Relaxed structures: Ni2In

A uniaxial stress strained Ni2In along [100]. Positive strain is tensile. The atoms and the rest of the lattice relaxed, so that the only stress is the imposed one.

Ni2In (Cmcm), -1.5% uniaxial strain along [100], relaxed in r2SCAN (VASP):
{"group": "Cmcm", "cell": {"a": 3.515, "b": 11.674, "c": 3.95}, "sites": [["In", "4c", 0, 0.4056, 0.75], ["Ni", "4c", 0, 0.0902, 0.75], ["Ni", "4c", 0, 0.2531, 0.25]]}

Ni2In (Cmcm), -1.5% uniaxial strain along [100], relaxed in PBEsol (VASP):
{"group": "Cmcm", "cell": {"a": 3.509, "b": 11.604, "c": 3.923}, "sites": [["In", "4c", 0, 0.4056, 0.75], ["Ni", "4c", 0, 0.0899, 0.75], ["Ni", "4c", 0, 0.2529, 0.25]]}

Ni2In (Cmcm), +1.5% uniaxial strain along [100], relaxed in r2SCAN (VASP):
{"group": "Cmcm", "cell": {"a": 3.622, "b": 11.506, "c": 3.904}, "sites": [["In", "4c", 0, 0.4049, 0.75], ["Ni", "4c", 0, 0.0905, 0.75], ["Ni", "4c", 0, 0.2519, 0.25]]}

Ni2In (Cmcm), +1.5% uniaxial strain along [100], relaxed in PBEsol (VASP):
{"group": "Cmcm", "cell": {"a": 3.616, "b": 11.442, "c": 3.876}, "sites": [["In", "4c", 0, 0.405, 0.75], ["Ni", "4c", 0, 0.0904, 0.75], ["Ni", "4c", 0, 0.2516, 0.25]]}

Ni2In (Cmcm), +3% uniaxial strain along [100], relaxed in r2SCAN (VASP):
{"group": "Cmcm", "cell": {"a": 3.676, "b": 11.43, "c": 3.883}, "sites": [["In", "4c", 0, 0.4045, 0.75], ["Ni", "4c", 0, 0.0904, 0.75], ["Ni", "4c", 0, 0.2512, 0.25]]}

Ni2In (Cmcm), +3% uniaxial strain along [100], relaxed in PBEsol (VASP):
{"group": "Cmcm", "cell": {"a": 3.67, "b": 11.37, "c": 3.854}, "sites": [["In", "4c", 0, 0.4046, 0.75], ["Ni", "4c", 0, 0.0904, 0.75], ["Ni", "4c", 0, 0.2509, 0.25]]}

Ni2In (Cmcm), +3% uniaxial strain along [100], other dimensions held, relaxed in r2SCAN (VASP):
{"group": "Cmcm", "cell": {"a": 3.676, "b": 11.588, "c": 3.927}, "sites": [["In", "4c", 0, 0.4043, 0.75], ["Ni", "4c", 0, 0.0914, 0.75], ["Ni", "4c", 0, 0.2516, 0.25]]}

Ni2In (Cmcm), +3% uniaxial strain along [100], other dimensions held, relaxed in PBEsol (VASP):
{"group": "Cmcm", "cell": {"a": 3.67, "b": 11.519, "c": 3.899}, "sites": [["In", "4c", 0, 0.4044, 0.75], ["Ni", "4c", 0, 0.0911, 0.75], ["Ni", "4c", 0, 0.2513, 0.25]]}
